Relaxed structures: Ni3S4

In Ni3S4, one Ni atom in 12 (4-fold site) was replaced by Cr or Mn. All runs used one cell of 28 atoms, in which the atoms and the lattice relaxed.

Cr substituting for Ni (4-fold site) in Ni3S4 (I41/amd), 1 in 12, relaxed in r2SCAN (VASP):
{"group": "P-4m2", "cell": {"a": 6.643, "c": 9.426}, "sites": [["Cr", "1b", 0.5, 0.5, 0], ["Ni", "1d", 0, 0, 0.5], ["Ni", "2g", 0, 0.5, 0.2503], ["Ni", "4j", 0, 0.2476, 0.875], ["Ni", "4k", 0.2496, 0.5, 0.6237], ["S", "4j", 0, 0.2355, 0.1154], ["S", "4j", 0, 0.2665, 0.6346], ["S", "4k", 0.2385, 0.5, 0.8691], ["S", "4k", 0.2676, 0.5, 0.3822]]}

Cr substituting for Ni (4-fold site) in Ni3S4 (I41/amd), 1 in 12, relaxed in PBEsol (VASP):
{"group": "P-4m2", "cell": {"a": 6.582, "c": 9.338}, "sites": [["Cr", "1b", 0.5, 0.5, 0], ["Ni", "1d", 0, 0, 0.5], ["Ni", "2g", 0, 0.5, 0.2504], ["Ni", "4j", 0, 0.2482, 0.8747], ["Ni", "4k", 0.2495, 0.5, 0.6236], ["S", "4j", 0, 0.235, 0.1149], ["S", "4j", 0, 0.2671, 0.6349], ["S", "4k", 0.2384, 0.5, 0.8691], ["S", "4k", 0.2684, 0.5, 0.3822]]}

Mn substituting for Ni (4-fold site) in Ni3S4 (I41/amd), 1 in 12, relaxed in r2SCAN (VASP):
{"group": "P-4m2", "cell": {"a": 6.623, "c": 9.408}, "sites": [["Mn", "1b", 0.5, 0.5, 0], ["Ni", "1d", 0, 0, 0.5], ["Ni", "2g", 0, 0.5, 0.2499], ["Ni", "4j", 0, 0.2494, 0.8763], ["Ni", "4k", 0.2505, 0.5, 0.6256], ["S", "4j", 0, 0.2354, 0.1157], ["S", "4j", 0, 0.2669, 0.6359], ["S", "4k", 0.2416, 0.5, 0.8709], ["S", "4k", 0.2669, 0.5, 0.3828]]}

Mn substituting for Ni (4-fold site) in Ni3S4 (I41/amd), 1 in 12, relaxed in PBEsol (VASP):
{"group": "P-4m2", "cell": {"a": 6.566, "c": 9.323}, "sites": [["Mn", "1b", 0.5, 0.5, 0], ["Ni", "1d", 0, 0, 0.5], ["Ni", "2g", 0, 0.5, 0.25], ["Ni", "4j", 0, 0.25, 0.8759], ["Ni", "4k", 0.2504, 0.5, 0.6256], ["S", "4j", 0, 0.235, 0.1153], ["S", "4j", 0, 0.2674, 0.636], ["S", "4k", 0.2409, 0.5, 0.8708], ["S", "4k", 0.2676, 0.5, 0.3829]]}
